Magnetic moments of Sr2YFe3O8 (P4/mmm)

The starting structure is Materials Project mp-1208510.

VASP relaxed the atoms and the lattice in PBE+U, with PBE PAW potentials (O, Fe_pv, Sr_sv, Y_sv), a 520 eV cutoff, Gaussian smearing of 0.05 eV, U = 5.3 eV on Fe d and 4×4×4 k-points along the computed cell's own vectors. r2SCAN was run once at that geometry, with no U, from the same starting spins. The spins are collinear and spin–orbit coupling is left out, so no moment has an orbital part. An atom's moment is the part within a sphere round it, so the atoms' moments needn't add up to the cell's. In a test, such moments on V to Ni lay typically 0.2 to 0.4 μB from measured ordered moments. In a test, a search of spin orders like the one below ended with antiparallel spins for three in four known antiferromagnets, and with parallel ones for seven in eight ferromagnets.

Computing times, on virtual CPUs of a shared Intel Xeon server
Method | k-points | Work | Runs | Total CPU time
PBE+U (VASP) | 4×4×4 | 1 cell of 28 atoms, relaxed | 8 | 4.3 h
r2SCAN (VASP) | 4×4×4 | 1 cell of 28 atoms, fixed geometry | 1 | 76 min
A total includes any relaxation, mostly from another method's geometry, and further runs for band edges, spin states, other properties or references, whose cells and meshes can differ.

The PBE+U formation energy is against the pure elements, each relaxed by the same method but with no U on Fe. It includes the fitted corrections of Wang et al. (2021) that the Materials Project uses: −0.687 eV for each O and −2.256 eV for each Fe. In a test on known compounds, such values lay typically 0.05 eV per atom from measured enthalpies, and over 0.18 in one case of ten. It doesn't show whether the crystal is stable against other compounds.

The crystal is tetragonal (P4/mmm). Its 28-atom cell in POSCAR format:
Sr2YFe3O8
1.0
-3.8908 -3.8908 0
-3.8908 3.8908 0
-3.8908 0 -11.881
O Fe Sr Y
16 6 4 2
Direct
0.0901 0.0901 0.8197
0.4098 0.4098 0.1803
0.941 0.441 0.618
0.059 0.559 0.382
0.941 0.941 0.618
0.059 0.059 0.382
0.75 0.25 0
0.75 0.75 0
0.5901 0.5901 0.8197
0.9098 0.9098 0.1803
0.441 0.941 0.618
0.559 0.059 0.382
0.441 0.441 0.618
0.559 0.559 0.382
0.25 0.75 0
0.25 0.25 0
0.1686 0.1686 0.6628
0.3314 0.3314 0.3372
0 0 0
0.6686 0.6686 0.6628
0.8314 0.8314 0.3372
0.5 0.5 0
0.5755 0.0755 0.849
0.9245 0.4245 0.151
0.0755 0.5755 0.849
0.4245 0.9245 0.151
0.75 0.25 0.5
0.25 0.75 0.5

Spin moments in μB, in the same order of atoms:
PBE+U: 0.13 −0.13 0.00 0.00 0.00 0.00 0.00 0.00 −0.13 0.13 0.00 0.00 0.00 0.00 0.00 0.00 4.14 −4.14 −4.17 −4.14 4.14 4.17 0.00 0.00 0.00 0.00 0.00 0.00
r2SCAN: 0.16 −0.16 0.00 0.00 0.00 0.00 0.00 0.00 −0.16 0.16 0.00 0.00 0.00 0.00 0.00 0.00 3.89 −3.89 −3.93 −3.89 3.89 3.93 0.00 0.00 0.00 0.00 0.00 0.00

Net spin moment of the 28-atom cell: PBE+U gives 0.00 μB, r2SCAN gives 0.00 μB
Formation energy: PBE+U gives −2.589 eV/atom
Volume: PBE+U gives 12.85 Å³ per atom

In PBE+U the state given has antiparallel spins that cancel, and a gap at the computed k-points. Its spins started with sizes of 5 μB on Fe. The cell was doubled to hold this order. The crystal was first relaxed from a start with parallel spins, and two other patterns of signs were then tried at that geometry. The lower lay 228 meV per atom of Fe below the first state, so it was relaxed in its turn and is the one given. The first had parallel spins, with a net moment of 29.88 μB for this cell. An order that wasn't tried may lie lower. The relaxation kept the symmetry of the atoms and their starting spins. Any distortions of under 0.02 Å were then averaged out.

The measured lattice constant a is 3.875 Å (Azad et al., 2000), while PBE+U gives 3.891 Å. The measured lattice constant c is 11.675 Å (Azad et al., 2000), while PBE+U gives 11.881 Å.